Computed properties of SiNbAlC (P-3m1)

This crystal was derived from TiNbAlC (P-3m1) by replacing Ti by Si.

Method
Structure relaxed by PBEsol in the program ABINIT. Relaxed separately: the machine-learned potential PET-OMat-S.

Computing times, on virtual CPUs of a shared server
Method | k-points | One run
PBEsol (ABINIT) | 14×14×3 | 2.2 min on 4 CPUs
LAK (VASP) | 14×14×3 | not given
PET-OMat-S | n/a | 1.1 s on 1 CPU
One run is the wall time to compute the 8-atom cell from scratch, at fixed geometry with those k-points, plus any analysis of its bands, orbitals and charges, which differs between methods.

A machine-learned potential finds that this structure, once disturbed, distorts and gains at least 185 meV per atom. The density of states is a broadened average over interpolated bands, and can be 20% or more from the value at the Fermi level itself. The formation energy's elemental references include diamond-cubic C.

Properties
Formation energy (eV/atom): PBEsol gives −0.054, PET-OMat-S gives −0.003
Volume per atom (Å³): PBEsol gives 13.42, PET-OMat-S gives 13.77
Bulk modulus (GPa): PET-OMat-S gives 132
Density of states at E_F (states/eV per atom): PBEsol gives 0.42

It has no band gap in PBEsol, and the states at the Fermi level are mainly Nb d.

Stability
At 0 K, PET-OMat-S finds no imaginary vibration in a supercell of 32 atoms.

Structure
data_SiNbAlC
_symmetry_space_group_name_H-M 'P-3m1'
_symmetry_Int_Tables_number 164
_cell_length_a 3.02
_cell_length_b 3.02
_cell_length_c 13.601
_cell_angle_alpha 90
_cell_angle_beta 90
_cell_angle_gamma 120
loop_
_atom_site_label
_atom_site_fract_x
_atom_site_fract_y
_atom_site_fract_z
C1 0 0 0.5
C2 0 0 0
Al1 0.6667 0.3333 0.2417
Si1 0.3333 0.6667 0.0855
Nb1 0.3333 0.6667 0.4081